Relaxed structures: TbAl4

One point defect at a time was put into TbAl4: Al vacancy (6-fold site); Al vacancy (13-fold site); Tb vacancy. The perfect cell has 30 atoms. Its lattice was held, and the atoms relaxed.

A neutral Al vacancy (6-fold site) in TbAl4 (Imma), 30-atom cell, spin-polarized, relaxed in PBEsol:
{"group": "P-1", "cell": {"a": 7.566, "b": 7.789, "c": 10.731, "alpha": 89.77, "beta": 89.53, "gamma": 60.94}, "sites": [["Al", "1d", 0.5, 0, 0], ["Al", "2i", 0.0152, 0.5998, 0.3455], ["Al", "2i", 0.047, 0.2297, 0.4146], ["Al", "2i", 0.0547, 0.6014, 0.8227], ["Al", "2i", 0.1663, 0.9998, 0.168], ["Al", "2i", 0.1691, 0.0003, 0.6672], ["Al", "2i", 0.279, 0.7754, 0.9158], ["Al", "2i", 0.2959, 0.3743, 0.5094], ["Al", "2i", 0.3219, 0.397, 0.9899], ["Al", "2i", 0.3499, 0.6039, 0.671], ["Al", "2i", 0.3853, 0.6009, 0.1581], ["Al", "2i", 0.3885, 0.2261, 0.7519], ["Tb", "2i", 0.0535, 0.2256, 0.9169], ["Tb", "2i", 0.274, 0.7754, 0.4144], ["Tb", "2i", 0.3845, 0.2262, 0.2462]]}
